Relaxed structures: Fe2PtPd

The amount of Au in Fe2PtPd was varied, by putting it in place of one Pd atom in cells of 32 and 16 atoms. In each cell the atoms and the lattice relaxed.

Au substituting for Pd in Fe2PtPd (Cmmm), 12.5% Au, spin-polarized, relaxed in PBEsol (VASP):
{"group": "Fmmm", "cell": {"a": 10.73, "b": 10.732, "c": 14.847}, "sites": [["Au", "4b", 0, 0, 0.5], ["Fe", "32p", 0.1249, 0.1249, 0.1252], ["Fe", "32p", 0.1265, 0.1266, 0.374], ["Pd", "4a", 0, 0, 0], ["Pd", "8c", 0, 0.25, 0.25], ["Pd", "8f", 0.25, 0.25, 0.25], ["Pd", "8g", 0.2489, 0, 0], ["Pt", "8d", 0.25, 0, 0.25], ["Pt", "8e", 0.25, 0.25, 0], ["Pt", "8h", 0, 0.2488, 0], ["Pt", "8i", 0, 0, 0.2504]]}

Au substituting for Pd in Fe2PtPd (Cmmm), 25% Au, spin-polarized, relaxed in PBEsol (VASP):
{"group": "Immm", "cell": {"a": 5.368, "b": 7.456, "c": 10.731}, "sites": [["Au", "2b", 0, 0.5, 0.5], ["Fe", "16o", 0.2477, 0.2524, 0.1264], ["Pd", "2d", 0, 0.5, 0], ["Pd", "4j", 0, 0.5, 0.2494], ["Pt", "2a", 0, 0, 0], ["Pt", "2c", 0, 0, 0.5], ["Pt", "4i", 0, 0, 0.25]]}
